Relaxed structures: MoB2

Films of MoB2 with (11-20) faces were cut to different thicknesses. Each has the bulk's composition, and bare surfaces. The in-plane lattice was held at the bulk's, and all atoms relaxed.

MoB2 (R-3m), relaxed in PBE (GPAW):
{"group": "R-3m", "cell": {"a": 3.015, "c": 20.967}, "sites": [["B", "6c", 0, 0, 0.1815], ["B", "6c", 0, 0, 0.3322], ["Mo", "6c", 0, 0, 0.0758]]}

The (11-20) surface of MoB2 (R-3m), 4.5 Å film, relaxed in PBE (GPAW):
18
Lattice="7.2033 0.0029 0 -1.2644 5.0675 0 0 0 16.0197" pbc="T T F"
B 6.992 0.835 6.458
B -1.053 4.236 6.458
B 2.876 1.711 6.715
Mo 5.04 2.217 6.665
Mo 0.899 2.853 6.665
B 3.063 3.36 6.715
Mo 1.508 0.385 8.01
B 3.729 0.883 8.01
B 6.78 1.659 8.01
B -0.841 3.411 8.01
B 2.21 4.188 8.01
Mo 4.431 4.686 8.01
B 2.876 1.711 9.305
B 3.063 3.36 9.305
Mo 5.04 2.217 9.354
Mo 0.899 2.853 9.354
B 6.992 0.835 9.561
B -1.053 4.236 9.561

The (11-20) surface of MoB2 (R-3m), 6.0 Å film, relaxed in PBE (GPAW):
24
Lattice="7.2033 0.0029 0 -1.2644 5.0675 0 0 0 17.5296" pbc="T T F"
B 6.98 0.833 6.44
B -1.041 4.237 6.44
B 2.875 1.713 6.717
Mo 5.039 2.208 6.675
Mo 0.9 2.862 6.675
B 3.064 3.358 6.717
Mo 1.527 0.399 7.989
B 3.712 0.894 7.99
B 6.782 1.669 7.995
B -0.843 3.401 7.995
B 2.227 4.177 7.99
Mo 4.412 4.671 7.989
B -0.211 0.868 9.534
B 2.86 1.643 9.539
Mo 5.044 2.138 9.541
Mo 0.895 2.933 9.541
B 3.079 3.427 9.539
B 6.15 4.203 9.534
B 3.696 0.824 10.812
B 2.243 4.246 10.812
Mo 1.532 0.328 10.854
Mo 4.407 4.742 10.854
B -0.409 1.704 11.09
B 6.348 3.367 11.09

The (11-20) surface of MoB2 (R-3m), 7.5 Å film, relaxed in PBE (GPAW):
30
Lattice="7.2033 0.0029 0 -1.2644 5.0675 0 0 0 19.0394" pbc="T T F"
B 6.993 0.826 6.432
B -1.054 4.244 6.432
Mo 5.034 2.212 6.637
Mo 0.905 2.858 6.637
B 2.875 1.707 6.712
B 3.064 3.363 6.712
Mo 1.527 0.388 8.015
B 3.712 0.902 8.012
B 6.78 1.678 7.98
B -0.841 3.392 7.98
B 2.227 4.168 8.012
Mo 4.412 4.683 8.015
B -0.19 0.859 9.52
B 2.884 1.619 9.52
Mo 5.037 2.157 9.52
Mo 0.902 2.913 9.52
B 3.055 3.452 9.52
B 6.128 4.211 9.52
Mo 1.527 0.388 11.025
B 3.712 0.902 11.027
B 2.227 4.168 11.027
Mo 4.412 4.683 11.025
B 6.78 1.678 11.06
B -0.841 3.392 11.06
B 2.875 1.707 12.328
B 3.064 3.363 12.328
Mo 5.034 2.212 12.402
Mo 0.905 2.858 12.402
B 6.993 0.826 12.608
B -1.054 4.244 12.608

The (11-20) surface of MoB2 (R-3m), 9.1 Å film, relaxed in PBE (GPAW):
36
Lattice="7.2033 0.0029 0 -1.2644 5.0675 0 0 0 20.5493" pbc="T T F"
B 6.985 0.831 6.426
B -1.046 4.239 6.426
Mo 5.034 2.205 6.648
Mo 0.905 2.865 6.648
B 2.883 1.708 6.716
B 3.056 3.362 6.716
Mo 1.522 0.387 7.986
B 3.713 0.902 8.017
B 6.782 1.677 7.98
B -0.843 3.393 7.98
B 2.226 4.169 8.017
Mo 4.417 4.684 7.986
B -0.191 0.852 9.513
B 2.883 1.616 9.528
Mo 5.027 2.149 9.525
Mo 0.912 2.921 9.525
B 3.056 3.454 9.528
B 6.13 4.219 9.513
Mo 1.545 0.387 11.024
B 3.689 0.92 11.021
B 6.762 1.685 11.037
B -0.823 3.385 11.037
B 2.25 4.15 11.021
Mo 4.394 4.683 11.024
B 2.859 1.635 12.532
B 3.08 3.435 12.532
B -0.211 0.859 12.569
Mo 5.049 2.15 12.563
Mo 0.889 2.92 12.563
B 6.15 4.211 12.569
B 3.688 0.828 13.834
B 2.251 4.242 13.834
Mo 1.537 0.331 13.901
Mo 4.402 4.739 13.901
B -0.414 1.706 14.123
B 6.353 3.365 14.123
